Relaxed structures: Hg5S3Te2

Films of Hg5S3Te2 with (11-20) faces were cut to different thicknesses. Each has the bulk's composition, and bare surfaces. Indices refer to the conventional cell of the ordered crystal (R3m). The in-plane lattice was held at the bulk's, and all atoms relaxed.

Hg5S3Te2 (R3m), relaxed in r2SCAN:
{"group": "R3m", "cell": {"a": 4.37, "c": 53.835}, "sites": [["Hg", "3a", 0, 0, 0.0057], ["Hg", "3a", 0, 0, 0.2644], ["Hg", "3a", 0, 0, 0.4616], ["Hg", "3a", 0, 0, 0.7331], ["Hg", "3a", 0, 0, 0.8697], ["S", "3a", 0, 0, 0.0528], ["S", "3a", 0, 0, 0.781], ["S", "3a", 0, 0, 0.9169], ["Te", "3a", 0, 0, 0.3171], ["Te", "3a", 0, 0, 0.5144]]}

The (11-20) surface of Hg5S3Te2 (R3m), 4.4 Å film, relaxed in r2SCAN:
20
Lattice="18.1215 -0.0024 0 -1.053 7.4959 0 0 0 15.2096" pbc="T T F"
Te 9.726 0.444 6.048
Te 16.324 5.721 6.054
S 5.814 2.224 6.531
S 2.079 3.889 6.487
S 13.006 3.04 6.562
Hg 7.251 0.241 7.221
Hg 13.873 5.339 7.232
Hg -0.277 3.744 7.334
Hg 3.484 1.985 7.366
Hg 10.673 2.721 7.414
Hg 2.957 5.733 7.843
Hg 10.147 6.469 7.796
Hg -0.803 7.492 7.876
Hg 14.399 1.591 7.977
Hg 6.724 3.989 7.989
S 12.48 6.788 8.647
S 2.605 0.141 8.723
S 5.288 5.972 8.679
Te 16.851 1.973 9.156
Te 9.2 4.192 9.162

The (11-20) surface of Hg5S3Te2 (R3m), 4.4 Å film, relaxed in PBE:
20
Lattice="18.3421 0 0 -1.0648 7.58 0 0 0 15.2096" pbc="T T F"
Te 9.844 0.453 6.044
Te 16.524 5.778 6.054
S 5.888 2.26 6.533
S 2.108 3.945 6.496
S 13.166 3.063 6.569
Hg 7.331 0.258 7.207
Hg 14.037 5.379 7.221
Hg -0.275 3.781 7.326
Hg 3.529 2.022 7.352
Hg 10.803 2.75 7.408
Hg 10.271 6.54 7.802
Hg 2.997 5.812 7.857
Hg -0.807 7.571 7.883
Hg 14.569 1.589 7.989
Hg 6.798 4.048 8.003
S 12.633 6.853 8.641
S 2.641 0.155 8.714
S 5.355 6.05 8.677
Te 17.056 1.988 9.156
Te 9.312 4.243 9.165

The (11-20) surface of Hg5S3Te2 (R3m), 6.6 Å film, relaxed in r2SCAN:
30
Lattice="18.1215 -0.0024 0 -1.053 7.4959 0 0 0 17.4193" pbc="T T F"
Te 16.26 6.278 6.178
Te 8.799 7.362 6.186
S 5.794 2.198 6.543
S 13.196 2.916 6.509
S 2.28 4.209 6.517
Hg 10.824 2.346 6.891
Hg -0.162 4.228 6.855
Hg 7.254 0.268 6.984
Hg 13.841 5.251 7.044
Hg 3.35 2.056 7.121
S 2.569 0.242 8.71
Hg 14.081 1.853 8.71
Te 16.887 2.392 8.71
Hg 6.425 3.467 8.71
Te 9.28 3.798 8.71
Hg 2.918 5.486 8.71
S 5.435 5.921 8.71
Hg 9.822 6.606 8.71
S 12.518 6.753 8.71
Hg 16.963 7.283 8.71
Hg 3.35 2.056 10.298
Hg 7.254 0.268 10.435
Hg 13.841 5.251 10.376
Hg 10.824 2.346 10.528
Hg -0.162 4.228 10.564
S 5.794 2.198 10.876
S 13.196 2.916 10.91
S 2.28 4.209 10.902
Te 16.26 6.278 11.241
Te 8.799 7.362 11.233

The (11-20) surface of Hg5S3Te2 (R3m), 6.6 Å film, relaxed in PBE:
30
Lattice="18.3421 0 0 -1.0648 7.58 0 0 0 17.4193" pbc="T T F"
Te 16.466 6.326 6.166
Te 8.893 7.458 6.172
S 5.88 2.23 6.523
S 13.343 2.964 6.491
S 2.294 4.247 6.503
Hg 10.95 2.382 6.847
Hg -0.171 4.237 6.824
Hg 7.323 0.258 6.961
Hg 14 5.325 7.013
Hg 3.42 2.088 7.086
S 2.615 0.272 8.71
Hg 14.252 1.887 8.71
Te 17.086 2.399 8.71
Hg 6.533 3.522 8.71
Te 9.405 3.848 8.71
Hg 2.936 5.56 8.71
S 5.484 5.991 8.71
Hg 9.961 6.665 8.71
S 12.675 6.834 8.71
Hg 17.202 7.378 8.71
Hg 3.42 2.088 10.333
Hg 14 5.325 10.406
Hg 7.323 0.258 10.458
Hg 10.95 2.382 10.572
Hg -0.171 4.237 10.595
S 5.88 2.23 10.896
S 13.343 2.964 10.928
S 2.294 4.247 10.917
Te 8.893 7.458 11.248
Te 16.466 6.326 11.254

The (11-20) surface of Hg5S3Te2 (R3m), 8.8 Å film, relaxed in r2SCAN:
40
Lattice="18.1215 -0.0024 0 -1.053 7.4959 0 0 0 19.6289" pbc="T T F"
Te 9.687 0.307 5.983
Te 16.3 5.836 5.992
S 13.047 3.057 6.535
S 5.814 2.203 6.629
S 2.187 3.972 6.552
Hg 10.684 2.602 7.228
Hg -0.235 3.876 7.182
Hg 7.251 0.225 7.296
Hg 13.892 5.347 7.264
Hg 3.479 2.014 7.486
Hg 10.131 6.524 7.876
Hg -0.815 7.42 7.988
Hg 14.255 1.641 8.149
Hg 2.909 5.675 8.179
Hg 6.628 3.851 8.294
S 12.5 6.77 8.756
S 2.598 0.197 8.899
S 5.324 5.987 8.869
Te 16.87 2.083 8.988
Te 9.295 4.1 9.035
Te 9.821 0.352 10.594
Te 16.344 5.831 10.641
S 2.072 3.945 10.73
S 5.851 2.239 10.76
S 13.027 3.022 10.873
Hg 7.154 0.103 11.335
Hg 3.435 1.927 11.45
Hg 13.728 5.389 11.48
Hg -0.288 3.672 11.641
Hg 10.658 2.776 11.753
Hg 2.952 5.762 12.143
Hg 6.725 3.973 12.333
Hg 0.292 0.128 12.447
Hg 14.418 1.599 12.365
Hg 10.157 6.35 12.401
S 5.287 5.951 13
S 2.713 0.224 13.077
S 12.521 6.805 13.094
Te 16.827 2.088 13.637
Te 9.16 4.055 13.646

The (11-20) surface of Hg5S3Te2 (R3m), 8.8 Å film, relaxed in PBE:
40
Lattice="18.3421 0 0 -1.0648 7.58 0 0 0 19.6289" pbc="T T F"
Te 9.807 0.33 5.908
Te 16.512 5.894 5.921
S 13.194 3.093 6.416
S 5.877 2.241 6.55
S 2.206 3.998 6.459
Hg 10.814 2.654 7.143
Hg -0.236 3.895 7.092
Hg 14.041 5.402 7.123
Hg 7.327 0.241 7.183
Hg 3.509 2.018 7.374
Hg 10.246 6.577 7.801
Hg -0.829 7.509 7.935
Hg 14.469 1.635 7.972
Hg 2.977 5.756 8.032
Hg 6.722 3.942 8.173
S 12.652 6.862 8.606
S 2.637 0.175 8.783
S 5.392 6.065 8.763
Te 17.064 2.106 8.929
Te 9.4 4.144 8.984
Te 9.932 0.354 10.645
Te 16.532 5.896 10.7
S 2.105 3.965 10.846
S 5.924 2.275 10.866
S 13.185 3.072 11.023
Hg 7.254 0.152 11.456
Hg 3.509 1.966 11.596
Hg -0.297 3.719 11.694
Hg 13.936 5.425 11.657
Hg 10.778 2.787 11.828
Hg 2.977 5.808 12.255
Hg 6.794 4.031 12.446
Hg 0.297 0.105 12.537
Hg 14.573 1.612 12.506
Hg 10.282 6.444 12.486
S 5.345 6.031 13.079
S 2.738 0.208 13.17
S 12.662 6.883 13.213
Te 17.045 2.104 13.708
Te 9.274 4.12 13.721
